Crystal record: BaIr2PdGa4 (R-3m)

The starting structure is a calculated one from the Alexandria database (agm004801499).

The geometry is from r2SCAN (our DFT code, 500 eV cutoff) under symmetry constraints. Values from PBEsol (our DFT code) and the machine-learned potential SevenNet-l3i5 follow a separate relaxation.

Computing times, on virtual CPUs of a shared AMD EPYC server
Method | k-points | One run
r2SCAN (our DFT code) | 9×9×9 | 2 min on 1 CPU
r2SCAN (GPAW) | 9×9×9 | not given
PBEsol (our DFT code) | 9×9×9 | 85 s on 1 CPU
r2SCAN (our DFT code, second run) | 9×9×9 | 66 s on 1 CPU
HSE06 (our DFT code) | 9×9×9 | 42 s on 16 CPUs
SevenNet-l3i5 | n/a | under 1 s on 1 CPU
One run is the wall time to compute the 8-atom cell from scratch, at fixed geometry with those k-points, plus any analysis of its bands, orbitals and charges, which differs between methods.

The density of states is a broadened average over interpolated bands, and can be 20% or more from the value at the Fermi level itself.

data_BaIr2PdGa4
_symmetry_space_group_name_H-M 'R-3m'
_symmetry_Int_Tables_number 166
_cell_length_a 4.269
_cell_length_b 4.269
_cell_length_c 28.887
_cell_angle_alpha 90
_cell_angle_beta 90
_cell_angle_gamma 120
loop_
_atom_site_label
_atom_site_fract_x
_atom_site_fract_y
_atom_site_fract_z
Ga1 0 0 0.1325
Ga2 0 0 0.4108
Pd1 0 0 0.5
Ba1 0 0 0
Ir1 0 0 0.2246

Property | Method and value
Formation energy (eV/atom) | r2SCAN gives −0.556, PBEsol gives −0.516, SevenNet-l3i5 gives −0.512
Volume per atom (Å³) | r2SCAN gives 18.99, PBEsol gives 18.56, SevenNet-l3i5 gives 19.17
Bulk modulus (GPa) | PBEsol gives 96, SevenNet-l3i5 gives 84
Density of states at E_F (states/eV per atom) | r2SCAN gives 0.34, PBEsol gives 0.35
Shear modulus (GPa) | PBEsol gives 48, SevenNet-l3i5 gives 27
Debye temperature from elasticity (K) | PBEsol gives 272, SevenNet-l3i5 gives 209
Highest phonon at Γ (cm⁻¹) | PBEsol gives 215, SevenNet-l3i5 gives 202

It has no band gap in r2SCAN. It has none in HSE06 either.

At 0 K, PBEsol finds no imaginary vibration at the zone centre.